TlGaAsBr (Ima2)

The starting structure is that of TlInTe2 (I4/mcm), with Te replaced by equal parts of As and Br and In replaced by Ga in one ordered arrangement.

VASP relaxed the cell in PBE, with PBE PAW potentials (Ga_d, As, Br, Tl_d), a 450 eV cutoff, Gaussian smearing of 0.02 eV. That geometry also served for the hybrid HSE06@PBE (GPAW). A copy was also relaxed with the machine-learned potential MACE-MPA-0.

Computing times, on virtual CPUs of a shared server
Method | k-points | One run
PBE (VASP) | 5×5×5 | not given
HSE06@PBE (GPAW) | 3×3×3 | 94 s on 2 CPUs
MACE-MPA-0 | n/a | under 1 s on 1 CPU
One run is the wall time to compute the 8-atom cell from scratch, at fixed geometry with those k-points, plus any analysis of its bands, orbitals and charges, which differs between methods.

A machine-learned potential finds that this structure, once disturbed, distorts and gains at least 22 meV per atom. Spin-orbit coupling is left out of the properties listed below, though the crystal holds Tl. The formation energy's elemental references include the Br2 molecule. In PBE, the conduction edge lies off the points of symmetry and was only roughly located, which at times puts the electron mass 10% or more off. In PBE, the valence edge lies off the points of symmetry and was only roughly located, which at times puts the hole mass 10% or more off.

{"space_group": "Ima2 (No. 46)", "abc_angstrom": [6.666, 8.371, 8.51], "angles": [90, 90, 90], "sites": [["Ga", "4a", 0, 0, 0.796], ["As", "4b", 0.25, 0.6775, 0.4071], ["Br", "4b", 0.25, 0.3448, 0.0906], ["Tl", "4a", 0, 0, 0.2063]]}

Property | Method and value
Band gap (eV) | PBE gives 0.58, HSE06@PBE gives 0.88
Formation energy (eV/atom) | PBE gives −0.364, MACE-MPA-0 gives −0.418
Volume per atom (Å³) | PBE gives 29.68, MACE-MPA-0 gives 30.16
Harmonic-mean electron mass (m_e) | PBE gives 0.405
Harmonic-mean hole mass (m_e) | PBE gives 0.39

In PBE the gap is indirect; the valence edge is mainly As p and Tl s; the conduction edge is mainly Tl p and As p. mBJ in the program VASP has no result, as it failed a test of convergence.

At 0 K, MACE-MPA-0 finds it unstable, with imaginary vibration at the zone centre (down to 34i cm⁻¹).